Relaxed structures: K2Na3Br5

In K2Na3Br5, one K atom in 10 was replaced by Rb, Sr or Cs. All runs used one cell of 50 atoms, in which the atoms and the lattice relaxed.

K2Na3Br5 (I4/mmm), relaxed in r2SCAN:
{"group": "I4/mmm", "cell": {"a": 4.453, "c": 30.854}, "sites": [["Br", "2b", 0, 0, 0.5], ["Br", "4e", 0, 0, 0.0938], ["Br", "4e", 0, 0, 0.3064], ["K", "4e", 0, 0, 0.1977], ["Na", "2a", 0, 0, 0], ["Na", "4e", 0, 0, 0.4053]]}

Rb substituting for K in K2Na3Br5 (I4/mmm), 1 in 10, relaxed in r2SCAN:
{"group": "I4", "cell": {"a": 9.992, "c": 30.909}, "sites": [["Br", "2a", 0, 0, 0.1096], ["Br", "2a", 0, 0, 0.3002], ["Br", "2a", 0, 0, 0.4934], ["Br", "2a", 0, 0, 0.706], ["Br", "2a", 0, 0, 0.8923], ["Br", "8c", 0.1002, 0.6994, 0.7998], ["Br", "8c", 0.1004, 0.6991, 0.2064], ["Br", "8c", 0.1005, 0.6916, 0.9934], ["Br", "8c", 0.1009, 0.7004, 0.6063], ["Br", "8c", 0.1014, 0.7003, 0.3936], ["K", "2a", 0, 0, 0.6021], ["K", "8c", 0.0997, 0.6989, 0.1026], ["K", "8c", 0.1037, 0.7024, 0.4976], ["Na", "2a", 0, 0, 0.2062], ["Na", "2a", 0, 0, 0.3947], ["Na", "2a", 0, 0, 0.7994], ["Na", "8c", 0.0998, 0.6984, 0.8943], ["Na", "8c", 0.1003, 0.6999, 0.7053], ["Na", "8c", 0.1005, 0.6997, 0.2999], ["Rb", "2a", 0, 0, 0.9992]]}

Rb substituting for K in K2Na3Br5 (I4/mmm), 1 in 10, relaxed in PBEsol:
{"group": "I4", "cell": {"a": 9.917, "c": 30.739}, "sites": [["Br", "2a", 0, 0, 0.1091], ["Br", "2a", 0, 0, 0.3002], ["Br", "2a", 0, 0, 0.4937], ["Br", "2a", 0, 0, 0.7057], ["Br", "2a", 0, 0, 0.8926], ["Br", "8c", 0.1002, 0.6994, 0.7998], ["Br", "8c", 0.1004, 0.6992, 0.2061], ["Br", "8c", 0.1004, 0.6919, 0.9937], ["Br", "8c", 0.1009, 0.7004, 0.6061], ["Br", "8c", 0.1014, 0.7003, 0.3938], ["K", "2a", 0, 0, 0.6021], ["K", "8c", 0.0997, 0.6989, 0.1027], ["K", "8c", 0.1036, 0.7023, 0.4976], ["Na", "2a", 0, 0, 0.206], ["Na", "2a", 0, 0, 0.3949], ["Na", "2a", 0, 0, 0.7993], ["Na", "8c", 0.0998, 0.6985, 0.8946], ["Na", "8c", 0.1004, 0.6999, 0.7051], ["Na", "8c", 0.1004, 0.6998, 0.3], ["Rb", "2a", 0, 0, 0.999]]}

Sr substituting for K in K2Na3Br5 (I4/mmm), 1 in 10, relaxed in r2SCAN:
{"group": "I4", "cell": {"a": 9.977, "c": 31.271}, "sites": [["Br", "2a", 0, 0, 0.09], ["Br", "2a", 0, 0, 0.3031], ["Br", "2a", 0, 0, 0.4943], ["Br", "2a", 0, 0, 0.7061], ["Br", "2a", 0, 0, 0.8951], ["Br", "8c", 0.0982, 0.7122, 0.9932], ["Br", "8c", 0.0986, 0.7034, 0.2071], ["Br", "8c", 0.0993, 0.6989, 0.6052], ["Br", "8c", 0.0993, 0.701, 0.8001], ["Br", "8c", 0.1004, 0.6985, 0.3949], ["K", "2a", 0, 0, 0.6035], ["K", "8c", 0.0933, 0.699, 0.4982], ["K", "8c", 0.1006, 0.7011, 0.1049], ["Na", "2a", 0, 0, 0.2113], ["Na", "2a", 0, 0, 0.3958], ["Na", "2a", 0, 0, 0.7989], ["Na", "8c", 0.0999, 0.7, 0.706], ["Na", "8c", 0.1007, 0.6998, 0.3006], ["Na", "8c", 0.1034, 0.6926, 0.8925], ["Sr", "2a", 0, 0, 0.9918]]}

Sr substituting for K in K2Na3Br5 (I4/mmm), 1 in 10, relaxed in PBEsol:
{"group": "I4", "cell": {"a": 9.9, "c": 31.106}, "sites": [["Br", "2a", 0, 0, 0.0894], ["Br", "2a", 0, 0, 0.3033], ["Br", "2a", 0, 0, 0.4948], ["Br", "2a", 0, 0, 0.7057], ["Br", "2a", 0, 0, 0.8956], ["Br", "8c", 0.098, 0.7128, 0.9935], ["Br", "8c", 0.0986, 0.7037, 0.2068], ["Br", "8c", 0.0991, 0.6986, 0.6047], ["Br", "8c", 0.0993, 0.7012, 0.8], ["Br", "8c", 0.1007, 0.6985, 0.3953], ["K", "2a", 0, 0, 0.6035], ["K", "8c", 0.0933, 0.6989, 0.4982], ["K", "8c", 0.1008, 0.7014, 0.1049], ["Na", "2a", 0, 0, 0.2112], ["Na", "2a", 0, 0, 0.3962], ["Na", "2a", 0, 0, 0.7988], ["Na", "8c", 0.0996, 0.6999, 0.7057], ["Na", "8c", 0.1006, 0.6998, 0.3006], ["Na", "8c", 0.1031, 0.6931, 0.8928], ["Sr", "2a", 0, 0, 0.9919]]}

Cs substituting for K in K2Na3Br5 (I4/mmm), 1 in 10, relaxed in r2SCAN:
{"group": "I4", "cell": {"a": 10.034, "c": 30.992}, "sites": [["Br", "2a", 0, 0, 0.1142], ["Br", "2a", 0, 0, 0.3007], ["Br", "2a", 0, 0, 0.4932], ["Br", "2a", 0, 0, 0.7056], ["Br", "2a", 0, 0, 0.8906], ["Br", "8c", 0.1005, 0.6987, 0.7996], ["Br", "8c", 0.1009, 0.6812, 0.9929], ["Br", "8c", 0.1012, 0.6976, 0.2067], ["Br", "8c", 0.1021, 0.7008, 0.6061], ["Br", "8c", 0.1033, 0.7008, 0.3932], ["Cs", "2a", 0, 0, 0.0013], ["K", "2a", 0, 0, 0.6019], ["K", "8c", 0.0993, 0.6977, 0.1031], ["K", "8c", 0.1086, 0.7052, 0.4972], ["Na", "2a", 0, 0, 0.2079], ["Na", "2a", 0, 0, 0.3948], ["Na", "2a", 0, 0, 0.7986], ["Na", "8c", 0.0995, 0.6963, 0.8938], ["Na", "8c", 0.1007, 0.6999, 0.7053], ["Na", "8c", 0.1012, 0.6991, 0.2999]]}

Cs substituting for K in K2Na3Br5 (I4/mmm), 1 in 10, relaxed in PBEsol:
{"group": "I4", "cell": {"a": 9.956, "c": 30.81}, "sites": [["Br", "2a", 0, 0, 0.1132], ["Br", "2a", 0, 0, 0.3007], ["Br", "2a", 0, 0, 0.4935], ["Br", "2a", 0, 0, 0.7053], ["Br", "2a", 0, 0, 0.8909], ["Br", "8c", 0.1005, 0.6987, 0.7996], ["Br", "8c", 0.1007, 0.6819, 0.9932], ["Br", "8c", 0.101, 0.6979, 0.2064], ["Br", "8c", 0.102, 0.7009, 0.6059], ["Br", "8c", 0.1033, 0.7008, 0.3936], ["Cs", "2a", 0, 0, 0.0007], ["K", "2a", 0, 0, 0.6019], ["K", "8c", 0.0993, 0.6977, 0.1032], ["K", "8c", 0.1083, 0.7051, 0.4973], ["Na", "2a", 0, 0, 0.2075], ["Na", "2a", 0, 0, 0.395], ["Na", "2a", 0, 0, 0.7985], ["Na", "8c", 0.0995, 0.6965, 0.8941], ["Na", "8c", 0.1007, 0.6998, 0.7051], ["Na", "8c", 0.1011, 0.6993, 0.2999]]}
